Relaxed structures: GaAlSb2

In GaAlSb2, every Sb atom was replaced by P, As or Bi. Each began in the structure of GaAlSb2, and the atoms and the lattice relaxed within its symmetry.

GaAlBi2 (P-4m2), relaxed in PBEsol (VASP):
{"group": "P-4m2", "cell": {"a": 4.504, "c": 6.289}, "sites": [["Al", "1c", 0.5, 0.5, 0.5], ["Bi", "2g", 0, 0.5, 0.2492], ["Ga", "1a", 0, 0, 0]]}

GaAlBi2 (P-4m2), held on the lattice of GaAlSb2, relaxed in PBEsol (VASP):
{"group": "P-4m2", "cell": {"a": 4.349, "c": 6.124}, "sites": [["Al", "1c", 0.5, 0.5, 0.5], ["Bi", "2g", 0, 0.5, 0.2493], ["Ga", "1a", 0, 0, 0]]}
